Relaxed structures: Mn2CoSn

Superlattices of Mn2CoSn and Mn2CoSi were built with (001) interfaces. Each has n planes of Sn and then n of Si, and n was varied. Each stands free: its atoms and lattice relaxed, so the two kinds of layer share one in-plane lattice. The two pure crystals are given unstrained, in the same structure.

Mn2CoSn (F-43m), spin-polarized, unstable to distortion according to a learned potential, relaxed in PBEsol (doubtful):
{"group": "F-43m", "cell": {"a": 5.918}, "sites": [["Co", "4b", 0, 0, 0.5], ["Mn", "4a", 0, 0, 0], ["Mn", "4c", 0.25, 0.25, 0.25], ["Sn", "4d", 0.25, 0.25, 0.75]]}

Mn4Co2SnSi (P-4m2), 1 + 1 superlattice, spin-polarized, relaxed in PBEsol (doubtful):
{"group": "P-4m2", "cell": {"a": 4.008, "c": 5.869}, "sites": [["Co", "2g", 0, 0.5, 0.7297], ["Mn", "1a", 0, 0, 0], ["Mn", "1c", 0.5, 0.5, 0.5], ["Mn", "2g", 0, 0.5, 0.2756], ["Si", "1d", 0, 0, 0.5], ["Sn", "1b", 0.5, 0.5, 0]]}

Mn4Co2SnSi (P-4m2), 2 + 2 superlattice, spin-polarized, relaxed in PBEsol (doubtful):
{"group": "P-4m2", "cell": {"a": 3.896, "c": 12.524}, "sites": [["Co", "1a", 0, 0, 0], ["Co", "1d", 0, 0, 0.5], ["Co", "2f", 0.5, 0.5, 0.2781], ["Mn", "1b", 0.5, 0.5, 0], ["Mn", "1c", 0.5, 0.5, 0.5], ["Mn", "2e", 0, 0, 0.2795], ["Mn", "2g", 0, 0.5, 0.139], ["Mn", "2g", 0, 0.5, 0.613], ["Si", "2g", 0, 0.5, 0.3872], ["Sn", "2g", 0, 0.5, 0.8592]]}

Mn2CoSi (F-43m), spin-polarized, relaxed in PBEsol:
{"group": "F-43m", "cell": {"a": 5.548}, "sites": [["Co", "4b", 0, 0, 0.5], ["Mn", "4a", 0, 0, 0], ["Mn", "4c", 0.25, 0.25, 0.25], ["Si", "4d", 0.25, 0.25, 0.75]]}
